Relaxed structures: Mg2CdZn3S6

In Mg2CdZn3S6, one S atom in 12 (next to 2 Cd and 2 Zn) was replaced by Cl or Br. All runs used one cell of 24 atoms, in which the atoms and the lattice relaxed.

Mg2CdZn3S6 (started in Cm), relaxed in vdW-DF3-opt2 (Quantum ESPRESSO):
24
Lattice="-0.0009 -3.9181 6.4095 0.0008 -3.9184 -6.4096 10.2578 1.9593 -0.0014" pbc="T T T"
S 2.454 -3.919 -4.095
S 5.602 -1.959 -4.062
Zn 4.596 -3.918 -3.218
Cd 1.193 -1.961 -3.178
Mg 7.882 -1.959 -3.206
S 4.576 -3.919 -0.852
S 4.576 0 -0.852
S 7.859 -1.959 -0.766
S 1.224 -5.876 -0.654
S 1.224 -1.958 -0.654
Zn 5.626 -5.878 -0.011
Zn 2.379 -3.917 -0.016
Mg 9.096 -3.918 -0.004
Zn 5.626 -1.96 -0.011
Zn 2.379 0.002 -0.016
Mg 9.097 0.001 -0.004
S 2.453 -3.919 2.314
S 5.601 -1.959 2.348
S 9.061 -3.918 2.427
S 9.061 0 2.427
Zn 4.595 -3.918 3.191
Cd 1.192 -1.961 3.232
Mg 7.882 -1.959 3.204
S 7.858 -1.958 5.644

Mg2CdZn3S6 (started in Cm), relaxed in r2SCAN+D3(BJ) (our DFT code):
24
Lattice="-0.0005 -3.9017 6.3694 0.0004 -3.9017 -6.3694 10.2244 1.951 -0.0008" pbc="T T T"
S 2.448 -3.901 -4.068
S 5.587 -1.951 -4.034
Zn 4.582 -3.902 -3.201
Cd 1.187 -1.951 -3.163
Mg 7.855 -1.951 -3.186
S 4.562 -3.902 -0.846
S 7.835 -1.951 -0.758
S 4.562 0 -0.846
S 1.216 -5.852 -0.646
S 1.216 -1.951 -0.646
Zn 5.609 -5.853 -0.013
Zn 2.372 -3.901 -0.018
Mg 9.066 -3.902 -0.004
Zn 5.609 -1.951 -0.013
Zn 2.372 0 -0.018
Mg 9.066 0 -0.004
S 2.448 -3.901 2.302
S 5.586 -1.951 2.335
S 9.029 -3.902 2.416
S 9.029 0 2.416
Zn 4.581 -3.902 3.169
Cd 1.187 -1.951 3.207
Mg 7.854 -1.951 3.184
S 7.834 -1.951 5.611

Cl substituting for S (next to 2 Cd and 2 Zn) in Mg2CdZn3S6 (Cm), 1 in 12, relaxed in r2SCAN (our DFT code):
24
Lattice="0.0152 -3.8644 6.4662 -0.0167 -3.8607 -6.464 10.4446 1.9332 0.0246" pbc="T T T"
Cl 2.885 -3.847 -4.362
S 5.726 -1.89 -4.085
Cd 1.078 -5.545 -3.167
Mg 8.014 -1.901 -3.222
Zn 4.93 -3.855 -3.132
Cd 1.104 -2.184 -3.132
S 4.688 0.001 -0.903
S 4.613 -3.859 -0.802
S 7.979 -1.93 -0.777
S 1.232 -5.787 -0.594
S 1.224 -1.935 -0.563
Zn 2.448 0.002 -0.305
Zn 5.741 -5.796 0.01
Mg 9.252 -3.864 0.008
Zn 5.752 -1.925 0.003
Mg 9.238 0.001 0.04
Zn 2.389 -3.866 0.158
S 9.207 -3.849 2.424
S 5.727 -1.964 2.378
S 2.369 -3.867 2.499
S 9.143 -0.019 2.455
Zn 4.581 -3.861 3.193
Mg 8.001 -1.966 3.262
S 7.988 -1.935 5.702

Cl substituting for S (next to 2 Cd and 2 Zn) in Mg2CdZn3S6 (Cm), 1 in 12, relaxed in PBEsol (our DFT code) (doubtful: it relaxed to a cell whose proportions differ from the given one's by over 8%):
24
Lattice="0.0222 -3.9031 6.412 -0.0215 -3.9033 -6.4121 10.3521 1.9507 0.0347" pbc="T T T"
Cl 2.635 -3.9 -4.153
S 5.633 -1.93 -4.04
Mg 7.928 -1.943 -3.183
Zn 4.822 -3.895 -3.116
Cd 1.098 -1.951 -3.139
S 4.62 -3.902 -0.793
S 4.645 0.001 -0.837
S 7.915 -1.955 -0.744
S 1.25 -5.844 -0.618
S 1.247 -1.96 -0.606
Zn 2.412 0.003 -0.221
Zn 5.697 -5.856 0.012
Zn 2.411 -3.903 0.043
Mg 9.178 -3.908 -0.001
Zn 5.696 -1.948 0.012
Mg 9.175 -0.005 0.017
S 2.449 -3.901 2.381
S 9.123 -3.907 2.428
S 5.636 -1.961 2.37
S 9.097 -0.013 2.445
Zn 4.608 -3.901 3.218
Mg 7.924 -1.976 3.22
Cd 1.108 -1.949 3.262
S 7.938 -1.959 5.664

Cl substituting for S (next to 2 Cd and 2 Zn) in Mg2CdZn3S6 (Cm), 1 in 12, relaxed in vdW-DF3-opt2 (Quantum ESPRESSO):
24
Lattice="0.0251 -3.8931 6.4828 -0.0247 -3.8925 -6.4825 10.3907 1.9459 0.0396" pbc="T T T"
Cl 2.74 -3.885 -4.27
S 5.673 -1.917 -4.088
Cd 1.093 -2.05 -3.152
Mg 7.962 -1.927 -3.216
Zn 4.875 -3.885 -3.133
S 4.663 0.001 -0.869
S 4.622 -3.891 -0.797
S 7.948 -1.946 -0.771
S 1.238 -5.829 -0.612
S 1.233 -1.957 -0.59
Zn 2.424 0.001 -0.237
Zn 5.72 -5.844 0.022
Mg 9.205 -3.894 0.011
Zn 5.724 -1.94 0.02
Mg 9.198 -0.003 0.038
Zn 2.404 -3.898 0.099
S 2.416 -3.895 2.445
S 9.148 -3.889 2.435
S 5.682 -1.967 2.394
S 9.102 -0.013 2.461
Zn 4.599 -3.891 3.238
Mg 7.962 -1.975 3.271
Cd 1.101 -1.844 3.305
S 7.973 -1.952 5.717

Cl substituting for S (next to 2 Cd and 2 Zn) in Mg2CdZn3S6 (Cm), 1 in 12, relaxed in r2SCAN+D3(BJ) (our DFT code):
24
Lattice="0.0146 -3.8354 6.4343 -0.0168 -3.8303 -6.4312 10.3948 1.9194 0.0239" pbc="T T T"
Cl 2.895 -3.818 -4.362
S 5.702 -1.872 -4.065
Cd 1.074 -5.47 -3.151
Mg 7.979 -1.879 -3.212
Zn 4.914 -3.826 -3.109
Cd 1.098 -2.206 -3.104
S 4.668 0.002 -0.904
S 4.579 -3.828 -0.795
S 7.936 -1.912 -0.779
S 1.222 -5.74 -0.591
S 1.211 -1.92 -0.552
Zn 2.437 0.002 -0.321
Zn 5.707 -5.75 0.012
Mg 9.209 -3.83 0.001
Zn 5.722 -1.91 0.004
Mg 9.192 0.003 0.04
Zn 2.372 -3.838 0.175
S 9.177 -3.813 2.406
S 5.705 -1.954 2.365
S 9.105 -0.02 2.443
S 2.342 -3.842 2.505
Zn 4.55 -3.832 3.174
Mg 7.964 -1.952 3.25
S 7.943 -1.918 5.676

Cl substituting for S (next to 2 Cd and 2 Zn) in Mg2CdZn3S6 (Cm), 1 in 12, relaxed in HSE06 (our DFT code):
24
Lattice="0.0152 -3.8967 6.4932 -0.0194 -3.8952 -6.4923 10.4637 1.9536 0.0271" pbc="T T T"
Cl 2.842 -3.869 -4.333
S 5.751 -1.911 -4.09
Cd 1.071 -5.662 -3.177
Cd 1.103 -2.1 -3.166
Mg 8.049 -1.923 -3.232
Zn 4.93 -3.888 -3.148
S 4.691 0 -0.887
S 4.631 -3.896 -0.801
S 8.007 -1.947 -0.781
S 1.216 -5.846 -0.607
S 1.213 -1.947 -0.6
Zn 2.438 0.001 -0.259
Zn 5.761 -5.848 0.014
Mg 9.259 -3.896 0.015
Zn 5.768 -1.944 0.006
Mg 9.252 -0.001 0.036
Zn 2.38 -3.898 0.114
S 9.219 -3.879 2.439
S 5.739 -1.979 2.398
S 2.382 -3.885 2.479
S 9.162 -0.021 2.458
Zn 4.603 -3.897 3.218
Mg 8.018 -1.977 3.272
S 8.023 -1.949 5.722

Br substituting for S (next to 2 Cd and 2 Zn) in Mg2CdZn3S6 (Cm), 1 in 12, spin-polarized, relaxed in r2SCAN (our DFT code):
24
Lattice="0.0483 -3.9184 6.4977 -0.0468 -3.9152 -6.4958 10.3867 1.9564 0.0756" pbc="T T T"
S 5.651 -1.972 -4.09
Br 2.343 -3.916 -3.991
Zn 4.789 -3.926 -3.176
Mg 7.916 -1.96 -3.189
S 4.709 -3.918 -0.839
S 4.644 -0.006 -0.805
S 7.984 -1.954 -0.748
S 1.28 -5.839 -0.571
S 1.281 -2.001 -0.58
Zn 2.391 -0.005 -0.13
Zn 5.752 -5.885 0.026
Zn 2.512 -3.918 0
Mg 9.22 -3.941 0.008
Zn 5.752 -1.955 0.035
Mg 9.23 0.019 0.014
S 2.685 -3.912 2.299
S 9.095 -3.966 2.42
S 5.732 -1.953 2.411
S 9.114 0.051 2.428
Mg 8.044 -1.955 3.249
Zn 4.736 -3.915 3.3
Cd 0.924 -5.381 3.45
Cd 0.94 -2.438 3.451
S 8.005 -1.969 5.703

Br substituting for S (next to 2 Cd and 2 Zn) in Mg2CdZn3S6 (Cm), 1 in 12, spin-polarized, relaxed in PBEsol (our DFT code) (doubtful: it relaxed to a cell whose proportions differ from the given one's by over 8%):
24
Lattice="0.0488 -3.9024 6.4576 -0.0475 -3.8987 -6.4554 10.3333 1.9485 0.0764" pbc="T T T"
S 5.6 -1.957 -4.063
Br 2.332 -3.9 -3.977
Zn 4.762 -3.909 -3.153
Mg 7.866 -1.95 -3.163
S 4.688 -3.901 -0.83
S 4.623 -0.006 -0.79
S 7.931 -1.946 -0.727
S 1.286 -5.814 -0.581
S 1.287 -1.997 -0.592
Zn 2.38 -0.007 -0.141
Zn 5.712 -5.859 0.031
Zn 2.504 -3.903 -0.002
Mg 9.18 -3.93 -0.005
Zn 5.713 -1.949 0.037
Mg 9.191 0.025 0.003
S 2.644 -3.897 2.302
S 9.078 -3.948 2.416
S 5.679 -1.95 2.395
S 9.095 0.052 2.424
Mg 7.992 -1.945 3.222
Zn 4.698 -3.898 3.298
Cd 0.942 -5.389 3.425
Cd 0.959 -2.395 3.427
S 7.948 -1.962 5.671

Br substituting for S (next to 2 Cd and 2 Zn) in Mg2CdZn3S6 (Cm), 1 in 12, spin-polarized, relaxed in r2SCAN+D3(BJ) (our DFT code):
24
Lattice="0.052 -3.8966 6.4618 -0.0498 -3.8938 -6.4601 10.3294 1.9446 0.0809" pbc="T T T"
S 5.612 -1.961 -4.064
Br 2.318 -3.895 -3.96
Zn 4.755 -3.907 -3.157
Mg 7.864 -1.949 -3.167
S 4.686 -3.897 -0.832
S 4.619 -0.007 -0.791
S 7.943 -1.944 -0.741
S 1.278 -5.805 -0.564
S 1.278 -1.994 -0.575
Zn 2.378 -0.006 -0.118
Zn 5.722 -5.852 0.031
Zn 2.505 -3.896 0.005
Mg 9.174 -3.922 0.001
Zn 5.722 -1.947 0.041
Mg 9.184 0.021 0.007
S 2.673 -3.89 2.295
S 9.047 -3.95 2.402
S 5.702 -1.944 2.402
S 9.066 0.057 2.409
Mg 8.008 -1.943 3.227
Zn 4.715 -3.893 3.295
Cd 0.915 -5.353 3.432
Cd 0.93 -2.424 3.437
S 7.963 -1.959 5.668
